Relaxed structures: Ge3C

In Ge3C, one C atom in 8 was replaced by B, Al or P. All runs used one cell of 32 atoms, in which the atoms and the lattice relaxed.

B substituting for C in Ge3C (P-4m2), 1 in 8, relaxed in PBEsol (GPAW):
32
Lattice="0 7.1712 0 -7.2328 0 0 3.6164 3.5856 10.4711" pbc="T T T"
Ge -3.616 0.008 0
Ge 0 0.008 0.007
Ge -3.616 3.577 0
Ge 0 3.578 0.007
C -5.448 3.56 1.059
C -1.785 3.56 1.059
C -5.448 7.197 1.059
C -1.785 7.197 1.059
Ge -5.458 1.793 2.146
Ge -1.774 1.793 2.146
Ge -5.445 5.378 2.101
Ge -1.787 5.378 2.101
Ge -3.616 5.378 3.619
Ge -3.616 1.793 3.68
Ge 0 5.378 3.703
Ge 0 1.793 3.755
Ge -3.616 3.618 5.19
Ge -3.616 7.139 5.19
Ge 0 3.599 5.281
Ge 0 7.158 5.281
Ge -1.847 3.582 6.759
Ge 1.847 3.582 6.759
Ge -1.847 7.175 6.759
Ge 1.847 7.175 6.759
Ge -1.809 5.378 8.36
Ge 1.809 5.378 8.36
Ge -1.851 8.964 8.356
Ge 1.851 8.964 8.356
C -3.616 5.378 9.425
C 0 5.378 9.443
C -3.616 8.964 9.416
B 0 8.964 9.398

Al substituting for C in Ge3C (P-4m2), 1 in 8, relaxed in PBEsol (GPAW):
32
Lattice="0 7.2824 0 -7.3644 0 0 3.6822 3.6412 10.5211" pbc="T T T"
Ge 0 0.033 0.026
Ge 0 3.608 0.026
Ge -3.682 0.13 0.103
Ge -3.682 3.511 0.103
C -5.59 3.58 1.111
C -1.775 3.58 1.111
C -5.59 7.343 1.111
C -1.775 7.343 1.111
Ge -5.579 5.462 2.108
Ge -1.785 5.462 2.108
Ge -5.608 1.821 2.226
Ge -1.757 1.821 2.226
Ge -3.682 5.462 3.52
Ge -3.682 1.821 3.707
Ge 0 5.462 3.749
Ge 0 1.821 3.875
Ge -3.682 3.739 5.127
Ge -3.682 7.185 5.127
Ge 0 3.67 5.358
Ge 0 7.253 5.358
Ge -1.937 3.708 6.757
Ge 1.937 3.708 6.757
Ge -1.937 7.216 6.757
Ge 1.937 7.216 6.757
Ge -2.134 9.103 8.212
Ge 2.134 9.103 8.212
Ge -1.851 5.462 8.443
Ge 1.851 5.462 8.443
Al 0 9.103 9.268
C -3.682 5.462 9.49
C 0 5.462 9.529
C -3.682 9.103 9.477

P substituting for C in Ge3C (P-4m2), 1 in 8, relaxed in PBEsol (GPAW):
32
Lattice="0 7.3756 0 -7.3774 0 0 3.6887 3.6878 10.2779" pbc="T T T"
Ge 0 0.03 0.018
Ge 0 3.658 0.018
Ge -3.689 0.174 0.132
Ge -3.689 3.513 0.132
C -5.561 3.655 1.054
C -1.816 3.655 1.054
C -5.561 7.408 1.054
C -1.816 7.408 1.054
Ge -5.565 1.844 2.14
Ge -1.813 1.844 2.14
Ge -5.558 5.532 2.058
Ge -1.819 5.532 2.058
Ge -3.689 5.532 3.518
Ge -3.689 1.844 3.634
Ge 0 5.532 3.629
Ge 0 1.844 3.689
Ge -3.689 3.747 5.071
Ge -3.689 7.316 5.071
Ge 0 3.697 5.168
Ge 0 7.366 5.168
Ge -1.882 3.759 6.624
Ge 1.882 3.759 6.624
Ge -1.882 7.304 6.624
Ge 1.882 7.304 6.624
Ge -2.104 9.219 8.024
Ge 2.104 9.219 8.024
Ge -1.857 5.532 8.244
Ge 1.857 5.532 8.244
P 0 9.219 9.159
C -3.689 5.532 9.277
C 0 5.532 9.278
C -3.689 9.219 9.283
